Relaxed structures: Ca4Al6O13

In Ca4Al6O13, every Al atom was replaced by Sc or Ga. Each began in the structure of Ca4Al6O13, and the atoms and the lattice relaxed within its symmetry.

Ca4Al6O13 (I-43m), relaxed in TM (VASP):
{"group": "I-43m", "cell": {"a": 8.817}, "sites": [["Al", "12d", 0, 0.25, 0.5], ["Ca", "8c", 0.1536, 0.1536, 0.8464], ["O", "2a", 0, 0, 0], ["O", "24g", 0.0898, 0.3598, 0.3598]]}

Ca4Al6O13 (I-43m), relaxed in LDA (CP2K):
{"group": "I-43m", "cell": {"a": 8.707}, "sites": [["Al", "12d", 0, 0.25, 0.5], ["Ca", "8c", 0.153, 0.153, 0.847], ["O", "2a", 0, 0, 0], ["O", "24g", 0.0913, 0.3603, 0.3603]]}

Ca4Sc6O13 (I-43m), relaxed in PBEsol (our DFT code):
{"group": "I-43m", "cell": {"a": 9.325}, "sites": [["Ca", "8c", 0.1458, 0.1458, 0.8542], ["O", "2a", 0, 0, 0], ["O", "24g", 0.115, 0.3701, 0.3701], ["Sc", "12d", 0, 0.25, 0.5]]}

Ca4Sc6O13 (I-43m), relaxed in TM (VASP):
{"group": "I-43m", "cell": {"a": 9.41}, "sites": [["Ca", "8c", 0.1454, 0.1454, 0.8546], ["O", "2a", 0, 0, 0], ["O", "24g", 0.1153, 0.3702, 0.3702], ["Sc", "12d", 0, 0.25, 0.5]]}

Ca4Sc6O13 (I-43m), relaxed in HSE12s (our DFT code):
{"group": "I-43m", "cell": {"a": 9.357}, "sites": [["Ca", "8c", 0.1465, 0.1465, 0.8535], ["O", "2a", 0, 0, 0], ["O", "24g", 0.1133, 0.3693, 0.3693], ["Sc", "12d", 0, 0.25, 0.5]]}

Ca4Sc6O13 (I-43m), relaxed in LDA (CP2K):
{"group": "I-43m", "cell": {"a": 9.253}, "sites": [["Ca", "8c", 0.1453, 0.1453, 0.8547], ["O", "2a", 0, 0, 0], ["O", "24g", 0.115, 0.3703, 0.3703], ["Sc", "12d", 0, 0.25, 0.5]]}

Ca4Ga6O13 (I-43m), relaxed in PBEsol (our DFT code):
{"group": "I-43m", "cell": {"a": 8.975}, "sites": [["Ca", "8c", 0.1491, 0.1491, 0.8509], ["Ga", "12d", 0, 0.25, 0.5], ["O", "2a", 0, 0, 0], ["O", "24g", 0.1033, 0.3634, 0.3634]]}

Ca4Ga6O13 (I-43m), relaxed in TM (VASP):
{"group": "I-43m", "cell": {"a": 9.027}, "sites": [["Ca", "8c", 0.1491, 0.1491, 0.8509], ["Ga", "12d", 0, 0.25, 0.5], ["O", "2a", 0, 0, 0], ["O", "24g", 0.1025, 0.3625, 0.3625]]}

Ca4Ga6O13 (I-43m), relaxed in HSE12s (our DFT code):
{"group": "I-43m", "cell": {"a": 8.964}, "sites": [["Ca", "8c", 0.1503, 0.1503, 0.8497], ["Ga", "12d", 0, 0.25, 0.5], ["O", "2a", 0, 0, 0], ["O", "24g", 0.1004, 0.3631, 0.3631]]}

Ca4Ga6O13 (I-43m), relaxed in LDA (CP2K):
{"group": "I-43m", "cell": {"a": 8.932}, "sites": [["Ca", "8c", 0.1485, 0.1485, 0.8515], ["Ga", "12d", 0, 0.25, 0.5], ["O", "2a", 0, 0, 0], ["O", "24g", 0.1037, 0.3633, 0.3633]]}

Ca4Ga6O13 (I-43m), held on the lattice of Ca4Al6O13, relaxed in HSE06 (our DFT code):
{"group": "I-43m", "cell": {"a": 8.799}, "sites": [["Ca", "8c", 0.147, 0.147, 0.853], ["Ga", "12d", 0, 0.25, 0.5], ["O", "2a", 0, 0, 0], ["O", "24g", 0.1053, 0.3645, 0.3645]]}

Ca4Ga6O13 (I-43m), held on the lattice of Ca4Al6O13, relaxed in PBEsol (our DFT code):
{"group": "I-43m", "cell": {"a": 8.784}, "sites": [["Ca", "8c", 0.1463, 0.1463, 0.8537], ["Ga", "12d", 0, 0.25, 0.5], ["O", "2a", 0, 0, 0], ["O", "24g", 0.1072, 0.3646, 0.3646]]}

Ca4Ga6O13 (I-43m), held on the lattice of Ca4Al6O13, relaxed in r2SCAN (our DFT code):
{"group": "I-43m", "cell": {"a": 8.795}, "sites": [["Ca", "8c", 0.1469, 0.1469, 0.8531], ["Ga", "12d", 0, 0.25, 0.5], ["O", "2a", 0, 0, 0], ["O", "24g", 0.1054, 0.3641, 0.3641]]}

Ca4Ga6O13 (I-43m), held on the lattice of Ca4Al6O13, relaxed in TM (VASP):
{"group": "I-43m", "cell": {"a": 8.817}, "sites": [["Ca", "8c", 0.1462, 0.1462, 0.8538], ["Ga", "12d", 0, 0.25, 0.5], ["O", "2a", 0, 0, 0], ["O", "24g", 0.1066, 0.3637, 0.3637]]}

Ca4Ga6O13 (I-43m), held on the lattice of Ca4Al6O13, relaxed in HSE12s (our DFT code):
{"group": "I-43m", "cell": {"a": 8.762}, "sites": [["Ca", "8c", 0.1472, 0.1472, 0.8528], ["Ga", "12d", 0, 0.25, 0.5], ["O", "2a", 0, 0, 0], ["O", "24g", 0.1047, 0.3644, 0.3644]]}

Ca4Ga6O13 (I-43m), held on the lattice of Ca4Al6O13, relaxed in LDA (CP2K):
{"group": "I-43m", "cell": {"a": 8.707}, "sites": [["Ca", "8c", 0.1453, 0.1453, 0.8547], ["Ga", "12d", 0, 0.25, 0.5], ["O", "2a", 0, 0, 0], ["O", "24g", 0.1081, 0.3647, 0.3647]]}
